Relaxed structures: Hf4Te5S3

In Hf4Te5S3, every Hf atom was replaced by Ti or Zr. Each began in the structure of Hf4Te5S3, and the atoms and the lattice relaxed within its symmetry.

Hf4Te5S3 (Cm), relaxed in rev-vdW-DF2 (CP2K):
{"group": "Cm", "cell": {"a": 13.211, "b": 7.625, "c": 6.703, "beta": 93.0}, "sites": [["Hf", "2a", 0.0006, 0.5, 0.0019], ["Hf", "2a", 0.0029, 0, 0.9918], ["Hf", "4b", 0.247, 0.2431, 0.9876], ["S", "2a", 0.159, 0, 0.7877], ["S", "2a", 0.1609, 0.5, 0.7983], ["S", "2a", 0.3388, 0, 0.1921], ["Te", "2a", 0.3396, 0.5, 0.2606], ["Te", "4b", 0.0916, 0.249, 0.2777], ["Te", "4b", 0.4105, 0.2488, 0.7184]]}

Ti4Te5S3 (Cm), relaxed in rVV10 (our DFT code):
{"group": "Cm", "cell": {"a": 12.645, "b": 7.254, "c": 6.616, "beta": 92.67}, "sites": [["S", "2a", 0.1587, 0, 0.7869], ["S", "2a", 0.1622, 0.5, 0.8037], ["S", "2a", 0.3393, 0, 0.1907], ["Te", "2a", 0.3391, 0.5, 0.259], ["Te", "4b", 0.0913, 0.2497, 0.279], ["Te", "4b", 0.4104, 0.2491, 0.72], ["Ti", "2a", 0.0017, 0.5, 0.0001], ["Ti", "2a", 0.0036, 0, 0.9897], ["Ti", "4b", 0.246, 0.238, 0.986]]}

Ti4Te5S3 (Cm), relaxed in rev-vdW-DF2 (CP2K):
{"group": "Cm", "cell": {"a": 12.509, "b": 7.195, "c": 6.633, "beta": 92.98}, "sites": [["S", "2a", 0.1582, 0, 0.7867], ["S", "2a", 0.1616, 0.5, 0.8036], ["S", "2a", 0.3398, 0, 0.1913], ["Te", "2a", 0.3397, 0.5, 0.2577], ["Te", "4b", 0.0919, 0.2496, 0.278], ["Te", "4b", 0.4096, 0.2489, 0.721], ["Ti", "2a", 0.0015, 0.5, 0.9997], ["Ti", "2a", 0.0041, 0, 0.9899], ["Ti", "4b", 0.2461, 0.2379, 0.9866]]}

Zr4Te5S3 (Cm), relaxed in rVV10 (our DFT code):
{"group": "Cm", "cell": {"a": 13.439, "b": 7.743, "c": 6.652, "beta": 92.58}, "sites": [["S", "2a", 0.1597, 0, 0.783], ["S", "2a", 0.1617, 0.5, 0.7941], ["S", "2a", 0.3381, 0, 0.1961], ["Te", "2a", 0.3385, 0.5, 0.2665], ["Te", "4b", 0.091, 0.2494, 0.284], ["Te", "4b", 0.4117, 0.2491, 0.7132], ["Zr", "2a", 0.0006, 0.5, 0.0028], ["Zr", "2a", 0.0023, 0, 0.9919], ["Zr", "4b", 0.2468, 0.2429, 0.9857]]}

Zr4Te5S3 (Cm), relaxed in rev-vdW-DF2 (CP2K):
{"group": "Cm", "cell": {"a": 13.287, "b": 7.646, "c": 6.692, "beta": 92.74}, "sites": [["S", "2a", 0.1592, 0, 0.7826], ["S", "2a", 0.1611, 0.5, 0.7933], ["S", "2a", 0.3383, 0, 0.197], ["Te", "2a", 0.339, 0.5, 0.2658], ["Te", "4b", 0.0917, 0.2492, 0.2834], ["Te", "4b", 0.411, 0.2487, 0.7139], ["Zr", "2a", 0.0006, 0.5, 0.0029], ["Zr", "2a", 0.0025, 0, 0.9917], ["Zr", "4b", 0.2469, 0.243, 0.9861]]}

Ti4Te5S3 (Cm), held on the lattice of Hf4Te5S3, relaxed in r2SCAN+D3(BJ) (our DFT code):
{"group": "Cm", "cell": {"a": 13.254, "b": 7.65, "c": 6.683, "beta": 92.8}, "sites": [["S", "2a", 0.1586, 0, 0.8068], ["S", "2a", 0.1639, 0.5, 0.8172], ["S", "2a", 0.3361, 0, 0.1753], ["Te", "2a", 0.3404, 0.5, 0.2423], ["Te", "4b", 0.0884, 0.2533, 0.2562], ["Te", "4b", 0.4097, 0.2518, 0.7419], ["Ti", "2a", 0.0137, 0.5, 0.9798], ["Ti", "2a", 0.4991, 0.5, 0.9941], ["Ti", "4b", 0.2459, 0.2254, 0.9943]]}

Ti4Te5S3 (Cm), held on the lattice of Hf4Te5S3, relaxed in rVV10 (our DFT code):
{"group": "Cm", "cell": {"a": 13.377, "b": 7.719, "c": 6.671, "beta": 92.77}, "sites": [["S", "2a", 0.1581, 0, 0.8021], ["S", "2a", 0.1648, 0.5, 0.8139], ["S", "2a", 0.335, 0, 0.1789], ["Te", "2a", 0.3409, 0.5, 0.2481], ["Te", "4b", 0.0886, 0.254, 0.2623], ["Te", "4b", 0.4098, 0.2517, 0.7366], ["Ti", "2a", 0.0159, 0.5, 0.9782], ["Ti", "2a", 0.4978, 0.5, 0.9943], ["Ti", "4b", 0.2452, 0.2224, 0.9934]]}

Ti4Te5S3 (Cm), held on the lattice of Hf4Te5S3, relaxed in rev-vdW-DF2 (CP2K):
{"group": "Cm", "cell": {"a": 13.206, "b": 7.631, "c": 6.703, "beta": 92.99}, "sites": [["S", "2a", 0.1577, 0, 0.8022], ["S", "2a", 0.1636, 0.5, 0.8184], ["S", "2a", 0.3383, 0, 0.1754], ["Te", "2a", 0.3408, 0.5, 0.2458], ["Te", "4b", 0.0895, 0.252, 0.2627], ["Te", "4b", 0.4096, 0.2519, 0.7361], ["Ti", "2a", 0.0011, 0, 0.9927], ["Ti", "2a", 0.0101, 0.5, 0.9853], ["Ti", "4b", 0.2451, 0.2274, 0.9913]]}
